Relaxed structures: Y2TaNbO8

Biaxial strain was applied to Y2TaNbO8 in the (010) plane. Positive strain is tensile. Indices refer to the conventional cell of the ordered crystal (C2). The atoms and the rest of the lattice relaxed, so that the only stress is the imposed one.

Y2TaNbO8 (C2), -2.4% biaxial strain in the (010) plane, relaxed in PBEsol (VASP):
{"group": "C2", "cell": {"a": 6.792, "b": 11.119, "c": 4.926, "beta": 130.79}, "sites": [["Nb", "2a", 0, 0.398, 0], ["O", "4c", 0.1578, 0.2905, 0.909], ["O", "4c", 0.1582, 0.7103, 0.4097], ["O", "4c", 0.2424, 0.4703, 0.4679], ["O", "4c", 0.2498, 0.5302, 0.9731], ["Ta", "2b", 0, 0.5996, 0.5], ["Y", "2a", 0, 0.8683, 0], ["Y", "2b", 0, 0.1317, 0.5]]}

Y2TaNbO8 (C2), -1.2% biaxial strain in the (010) plane, relaxed in PBEsol (VASP):
{"group": "C2", "cell": {"a": 6.876, "b": 11.005, "c": 4.986, "beta": 130.79}, "sites": [["Nb", "2a", 0, 0.3971, 0], ["O", "4c", 0.158, 0.29, 0.9095], ["O", "4c", 0.1584, 0.7108, 0.4103], ["O", "4c", 0.2412, 0.4699, 0.4645], ["O", "4c", 0.2489, 0.5307, 0.9697], ["Ta", "2b", 0, 0.6003, 0.5], ["Y", "2a", 0, 0.8687, 0], ["Y", "2b", 0, 0.1312, 0.5]]}

Y2TaNbO8 (C2), +1.2% biaxial strain in the (010) plane, relaxed in PBEsol (VASP):
{"group": "C2", "cell": {"a": 7.043, "b": 10.803, "c": 5.107, "beta": 130.79}, "sites": [["Nb", "2a", 0, 0.3956, 0], ["O", "4c", 0.1567, 0.2892, 0.9083], ["O", "4c", 0.157, 0.7117, 0.4096], ["O", "4c", 0.2393, 0.4693, 0.4566], ["O", "4c", 0.2476, 0.5315, 0.962], ["Ta", "2b", 0, 0.6014, 0.5], ["Y", "2a", 0, 0.8694, 0], ["Y", "2b", 0, 0.1303, 0.5]]}

Y2TaNbO8 (C2), +2.4% biaxial strain in the (010) plane, relaxed in PBEsol (VASP):
{"group": "C2", "cell": {"a": 7.126, "b": 10.713, "c": 5.168, "beta": 130.79}, "sites": [["Nb", "2a", 0, 0.3949, 0], ["O", "4c", 0.1551, 0.2887, 0.9067], ["O", "4c", 0.1553, 0.7122, 0.4081], ["O", "4c", 0.2388, 0.4693, 0.4516], ["O", "4c", 0.2473, 0.5316, 0.9571], ["Ta", "2b", 0, 0.602, 0.5], ["Y", "2a", 0, 0.8696, 0], ["Y", "2b", 0, 0.1299, 0.5]]}

Y2TaNbO8 (C2), +2.4% biaxial strain in the (010) plane, other dimensions held, relaxed in PBEsol (VASP):
{"group": "C2", "cell": {"a": 7.126, "b": 10.9, "c": 5.168, "beta": 130.79}, "sites": [["Nb", "2a", 0, 0.3954, 0], ["O", "4c", 0.1545, 0.71, 0.4066], ["O", "4c", 0.1545, 0.2908, 0.9056], ["O", "4c", 0.2396, 0.4687, 0.4513], ["O", "4c", 0.2483, 0.5322, 0.9568], ["Ta", "2b", 0, 0.6016, 0.5], ["Y", "2a", 0, 0.8696, 0], ["Y", "2b", 0, 0.13, 0.5]]}
